Monoclinic ErPrMn4Co13 from first principles

The starting structure is Materials Project mp-1220103.

VASP relaxed the atoms and the lattice in PBE, with PBE PAW potentials (Mn_pv, Co, Pr_3, Er_3), a 520 eV cutoff, Gaussian smearing of 0.1 eV and 4×4×4 k-points along the computed cell's own vectors. The spins are collinear and spin–orbit coupling is left out, so no moment has an orbital part. An atom's moment is the part within a sphere round it, so the atoms' moments needn't add up to the cell's. In a test, such moments on V to Ni lay typically 0.2 to 0.4 μB from measured ordered moments.

Computing times, on virtual CPUs of a shared server
Method | k-points | Work | Runs | Total CPU time
PBE (VASP) | 4×4×4 | 1 cell of 19 atoms, relaxed | 4 | 3.7 h
A total includes any relaxation, mostly from another method's geometry, and further runs for band edges, spin states, other properties or references, whose cells and meshes can differ.

The 4f electrons of Pr are frozen in the core, as in Pr³⁺, so no computed moment includes theirs. By Hund's rules the free ion has 3.2 μB, from spin and orbit together, and a crystal's field can lower that. The 4f electrons of Er are frozen in the core, as in Er³⁺, so no computed moment includes theirs. By Hund's rules the free ion has 9 μB, from spin and orbit together, and a crystal's field can lower that. The PBE formation energy is against the pure elements, each relaxed by the same method, and has no fitted corrections. In a test on known compounds, such values lay typically 0.05 eV per atom from measured enthalpies, and over 0.18 in one case of ten. It doesn't show whether the crystal is stable against other compounds.

The crystal is monoclinic, Cm (No. 8), with a = 9.537 Å, b = 8.436 Å, c = 6.308 Å, β = 100.1°. These and the sites are of the conventional cell, and the computed one has 19 atoms.

Element | Site | Position | Spin moment in PBE, without the 4f electrons of Pr and Er (μB)
Mn | 2a | 0.1012, 0, 0.8914 | 2.96
Mn | 2a | 0.9013, 0, 0.1067 | 3.03
Mn | 4b | 0.2507, 0.2488, 0.9980 | 2.10
Co | 4b | 0.1448, 0.1424, 0.2909 | 1.56
Co | 4b | 0.3566, 0.3560, 0.7096 | 1.56
Co | 4b | 0.4999, 0.2173, 0.9987 | 1.49
Co | 4b | 0.4029, 0.2492, 0.3471 | 1.46
Co | 2a | 0.6559, 0, 0.8451 | 1.38
Co | 4b | 0.0954, 0.2493, 0.6554 | 1.46
Co | 2a | 0.3414, 0, 0.1540 | 1.38
Co | 2a | 0.0017, 0, 0.5006 | 1.46
Pr | 2a | 0.6500, 0, 0.3439 | −0.20
Er | 2a | 0.3477, 0, 0.6589 | −0.33

Net spin moment of the 19-atom cell, without the 4f electrons of Pr and Er: PBE gives 28.67 μB
Formation energy: PBE gives −0.014 eV/atom
Volume: PBE gives 13.15 Å³ per atom

In PBE the state given has parallel spins, and no gap or one of under 0.1 eV. Its spins started with sizes of 4 μB on Mn and 2.5 μB on Co. The crystal was relaxed from a start with parallel spins. No other order was tried, so the true one is left open. The relaxation kept the symmetry of the atoms and their starting spins. Any distortions of under 0.02 Å were then averaged out.